Relaxed structures: AgCu3InBi

In AgCu3InBi, every Cu atom was replaced by Co, Ni or Au. Each began in the structure of AgCu3InBi, and the atoms and the lattice relaxed within its symmetry.

AgAu3InBi (P-6m2), held on the lattice of AgCu3InBi, relaxed in PBE (Quantum ESPRESSO):
{"group": "P-6m2", "cell": {"a": 4.676, "c": 5.868}, "sites": [["Ag", "1b", 0, 0, 0.5], ["Au", "1c", "1/3", "2/3", 0], ["Au", "2i", "2/3", "1/3", 0.2629], ["Bi", "1a", 0, 0, 0], ["In", "1d", "1/3", "2/3", 0.5]]}
